Relaxed structures: CaMnC2O6

In CaMnC2O6, a fraction x of the C atoms was replaced by Si. Every composition used one cell of 10 atoms with 2 of these sites, and the atoms and the lattice relaxed.

CaMnC2O6 (R-3), spin-polarized, relaxed in HSE06:
{"group": "R-3", "cell": {"a": 4.887, "c": 16.449}, "sites": [["C", "6c", 0, 0, 0.2453], ["Ca", "3a", 0, 0, 0], ["Mn", "3b", 0, 0, 0.5], ["O", "18f", 0.0201, 0.7487, 0.2461]]}

CaMnC2O6 (R-3), spin-polarized, relaxed in r2SCAN+rVV10:
{"group": "R-3", "cell": {"a": 4.872, "c": 16.104}, "sites": [["C", "6c", 0, 0, 0.2454], ["Ca", "3a", 0, 0, 0], ["Mn", "3b", 0, 0, 0.5], ["O", "18f", 0.0215, 0.2741, 0.2461]]}

CaMnSiCO6 (R3), spin-polarized, relaxed in PBEsol:
{"group": "R3", "cell": {"a": 5.061, "c": 16.013}, "sites": [["C", "3a", 0, 0, 0.2446], ["Ca", "3a", 0, 0, 0.9981], ["Mn", "3a", 0, 0, 0.5003], ["O", "9b", 0.0153, 0.7517, 0.2452], ["O", "9b", 0.0309, 0.3479, 0.4211], ["Si", "3a", 0, 0, 0.7581]]}

CaMnSiCO6 (R3), spin-polarized, relaxed in r2SCAN:
{"group": "R3", "cell": {"a": 5.079, "c": 16.132}, "sites": [["C", "3a", 0, 0, 0.7549], ["Ca", "3a", 0, 0, 0.0019], ["Mn", "3a", 0, 0, 0.5], ["O", "9b", 0.0151, 0.3151, 0.2458], ["O", "9b", 0.0875, 0.6834, 0.4209], ["Si", "3a", 0, 0, 0.243]]}

CaMnSiCO6 (R3), spin-polarized, relaxed in r2SCAN+rVV10:
{"group": "R3", "cell": {"a": 5.067, "c": 15.983}, "sites": [["C", "3a", 0, 0, 0.2453], ["Ca", "3a", 0, 0, 0.9978], ["Mn", "3a", 0, 0, 0.5003], ["O", "9b", 0.0173, 0.7539, 0.2459], ["O", "9b", 0.0325, 0.3509, 0.4207], ["Si", "3a", 0, 0, 0.7567]]}

CaMnSi2O6 (R-3), spin-polarized, relaxed in PBEsol:
{"group": "R-3", "cell": {"a": 5.23, "c": 15.762}, "sites": [["Ca", "3a", 0, 0, 0], ["Mn", "3b", 0, 0, 0.5], ["O", "18f", 0.0099, 0.7019, 0.244], ["Si", "6c", 0, 0, 0.2391]]}

CaMnSi2O6 (R-3), spin-polarized, relaxed in r2SCAN:
{"group": "R-3", "cell": {"a": 5.252, "c": 15.881}, "sites": [["Ca", "3a", 0, 0, 0], ["Mn", "3b", 0, 0, 0.5], ["O", "18f", 0.0121, 0.3057, 0.2452], ["Si", "6c", 0, 0, 0.2423]]}

CaMnSi2O6 (R-3), spin-polarized, relaxed in r2SCAN+rVV10:
{"group": "R-3", "cell": {"a": 5.241, "c": 15.735}, "sites": [["Ca", "3a", 0, 0, 0], ["Mn", "3b", 0, 0, 0.5], ["O", "18f", 0.0123, 0.3065, 0.2454], ["Si", "6c", 0, 0, 0.2425]]}
